Computed properties of Al2B2N3As (Pmm2)

Al2B2N3As was modelled from Al2B2N3P (Pmm2; itself made from BN by substitution) by replacing P by As.

We optimised the atoms and lattice with plane-wave PBE+D3(BJ) in our DFT code, keeping the symmetry. We then ran the hybrid HSE06@PBE (GPAW) and r2SCAN+rVV10 (VASP) on the result.

Computing times, on virtual CPUs of a shared Intel Xeon (Granite Rapids) server
Method | k-points | One run
PBE+D3(BJ) (our DFT code) | 13×6×8 | 94 s on 1 CPU
r2SCAN+rVV10 (VASP) | 13×6×8 | not given
HSE06@PBE (GPAW) | 7×3×4 | not given
One run is the wall time to compute the 8-atom cell from scratch, at fixed geometry with those k-points, plus any analysis of its bands, orbitals and charges, which differs between methods.

A machine-learned potential finds that this structure, once disturbed, distorts and gains at least 93 meV per atom. The HSE06@PBE k-mesh misses a band edge, which was reached by a step of 0.10 eV along the PBE+D3(BJ) bands. In PBE+D3(BJ), the conduction edge lies off the points of symmetry and was only roughly located, which at times puts the electron mass 10% or more off.

The crystal is orthorhombic (Pmm2). Its primitive cell in POSCAR format:
Al2B2N3As
1.0
3.0183 0 0
0 6.6412 0
0 0 5.3093
B N Al As
2 3 2 1
Direct
0 0.5 0.046
0.5 0.5 0.4455
0.5 0 0.1754
0 0 0.6745
0 0.5 0.3225
0 0 0.0054
0.5 0 0.5067
0.5 0.5 0.824

Al has 3 N at 1.75 to 1.76 Å.

Property | Method and value
Band gap (eV) | PBE+D3(BJ) gives 0.83, HSE06@PBE gives 1.61, r2SCAN+rVV10 gives 1.07
Formation energy (eV/atom) | PBE+D3(BJ) gives −0.350
Volume per atom (Å³) | PBE+D3(BJ) gives 13.30
Harmonic-mean electron mass (m_e) | PBE+D3(BJ) gives 0.307

In PBE+D3(BJ) the gap is indirect; the valence edge is mainly B p and As p; the conduction edge is mainly B p.